Relaxed structures: AgCu5Sn2

A uniaxial stress strained AgCu5Sn2 along [001]. Positive strain is tensile. Indices refer to the conventional cell of the ordered crystal (Pm). The atoms and the rest of the lattice relaxed, so that the only stress is the imposed one.

AgCu5Sn2 (Pm), relaxed in PBE (SIESTA):
{"group": "Pm", "cell": {"a": 4.992, "b": 4.423, "c": 5.634, "beta": 91.23}, "sites": [["Ag", "1b", 0.1551, 0.5, 0.7532], ["Cu", "1a", 0.2976, 0, 0.5008], ["Cu", "1a", 0.8255, 0, 0.7478], ["Cu", "1a", 0.8621, 0, 0.2416], ["Cu", "1b", 0.1478, 0.5, 0.2543], ["Cu", "1b", 0.7003, 0.5, 0.0002], ["Sn", "1a", 0.3584, 0, 0.0166], ["Sn", "1b", 0.6533, 0.5, 0.4854]]}

AgCu5Sn2 (Pm), +0.8% uniaxial strain along [001], relaxed in LDA (VASP):
{"group": "Pm", "cell": {"a": 4.804, "b": 4.275, "c": 5.523, "beta": 91.07}, "sites": [["Ag", "1b", 0.1574, 0.5, 0.7519], ["Cu", "1a", 0.3036, 0, 0.4988], ["Cu", "1a", 0.8218, 0, 0.7493], ["Cu", "1a", 0.8586, 0, 0.2424], ["Cu", "1b", 0.1498, 0.5, 0.2538], ["Cu", "1b", 0.6972, 0.5, 0.0014], ["Sn", "1a", 0.3536, 0, 0.0169], ["Sn", "1b", 0.6579, 0.5, 0.4855]]}

AgCu5Sn2 (Pm), +0.8% uniaxial strain along [001], relaxed in PBE (SIESTA):
{"group": "Pm", "cell": {"a": 4.974, "b": 4.413, "c": 5.679, "beta": 91.22}, "sites": [["Ag", "1b", 0.1559, 0.5, 0.7529], ["Cu", "1a", 0.2979, 0, 0.4999], ["Cu", "1a", 0.8244, 0, 0.7479], ["Cu", "1a", 0.8613, 0, 0.2415], ["Cu", "1b", 0.1483, 0.5, 0.2545], ["Cu", "1b", 0.7006, 0.5, 0.0011], ["Sn", "1a", 0.357, 0, 0.0169], ["Sn", "1b", 0.6545, 0.5, 0.4854]]}

AgCu5Sn2 (Pm), +1.6% uniaxial strain along [001], relaxed in LDA (VASP):
{"group": "Pm", "cell": {"a": 4.779, "b": 4.269, "c": 5.567, "beta": 91.06}, "sites": [["Ag", "1b", 0.1587, 0.5, 0.752], ["Cu", "1a", 0.3042, 0, 0.4981], ["Cu", "1a", 0.8203, 0, 0.7494], ["Cu", "1a", 0.858, 0, 0.2422], ["Cu", "1b", 0.1503, 0.5, 0.254], ["Cu", "1b", 0.6971, 0.5, 0.0018], ["Sn", "1a", 0.3522, 0, 0.0175], ["Sn", "1b", 0.6592, 0.5, 0.485]]}

AgCu5Sn2 (Pm), +1.6% uniaxial strain along [001], relaxed in PBE (SIESTA):
{"group": "Pm", "cell": {"a": 4.953, "b": 4.404, "c": 5.725, "beta": 91.15}, "sites": [["Ag", "1b", 0.1571, 0.5, 0.7527], ["Cu", "1a", 0.2979, 0, 0.4988], ["Cu", "1a", 0.8229, 0, 0.7491], ["Cu", "1a", 0.8605, 0, 0.2406], ["Cu", "1b", 0.1492, 0.5, 0.2542], ["Cu", "1b", 0.7007, 0.5, 0.0022], ["Sn", "1a", 0.3555, 0, 0.0171], ["Sn", "1b", 0.6562, 0.5, 0.4852]]}

AgCu5Sn2 (Pm), +2.4% uniaxial strain along [001], relaxed in LDA (VASP) (doubtful):
{"group": "Pm", "cell": {"a": 4.757, "b": 4.262, "c": 5.611, "beta": 91.05}, "sites": [["Ag", "1b", 0.1599, 0.5, 0.7519], ["Cu", "1a", 0.3046, 0, 0.4972], ["Cu", "1a", 0.8188, 0, 0.7496], ["Cu", "1a", 0.8576, 0, 0.2419], ["Cu", "1b", 0.1507, 0.5, 0.2544], ["Cu", "1b", 0.6972, 0.5, 0.0025], ["Sn", "1a", 0.3509, 0, 0.0179], ["Sn", "1b", 0.6605, 0.5, 0.4846]]}

AgCu5Sn2 (Pm), +2.4% uniaxial strain along [001], relaxed in PBE (SIESTA):
{"group": "Pm", "cell": {"a": 4.932, "b": 4.397, "c": 5.77, "beta": 91.14}, "sites": [["Ag", "1b", 0.1585, 0.5, 0.7525], ["Cu", "1a", 0.2981, 0, 0.4979], ["Cu", "1a", 0.8215, 0, 0.7495], ["Cu", "1a", 0.8596, 0, 0.241], ["Cu", "1b", 0.1498, 0.5, 0.2546], ["Cu", "1b", 0.7009, 0.5, 0.0024], ["Sn", "1a", 0.3539, 0, 0.0177], ["Sn", "1b", 0.6577, 0.5, 0.4845]]}

AgCu5Sn2 (Pm), +2.4% uniaxial strain along [001], other dimensions held, relaxed in LDA (VASP):
{"group": "Pm", "cell": {"a": 4.828, "b": 4.282, "c": 5.611, "beta": 91.11}, "sites": [["Ag", "1b", 0.1576, 0.5, 0.7522], ["Cu", "1a", 0.3009, 0, 0.4973], ["Cu", "1a", 0.8203, 0, 0.7496], ["Cu", "1a", 0.8596, 0, 0.24], ["Cu", "1b", 0.1494, 0.5, 0.2553], ["Cu", "1b", 0.6999, 0.5, 0.0028], ["Sn", "1a", 0.354, 0, 0.0176], ["Sn", "1b", 0.6583, 0.5, 0.4852]]}

AgCu5Sn2 (Pm), +2.4% uniaxial strain along [001], other dimensions held, relaxed in PBE (SIESTA):
{"group": "Pm", "cell": {"a": 4.993, "b": 4.422, "c": 5.77, "beta": 91.25}, "sites": [["Ag", "1b", 0.1564, 0.5, 0.7531], ["Cu", "1a", 0.296, 0, 0.4987], ["Cu", "1a", 0.8228, 0, 0.7488], ["Cu", "1a", 0.862, 0, 0.2394], ["Cu", "1b", 0.1485, 0.5, 0.2552], ["Cu", "1b", 0.7022, 0.5, 0.0023], ["Sn", "1a", 0.3565, 0, 0.0178], ["Sn", "1b", 0.6555, 0.5, 0.4847]]}
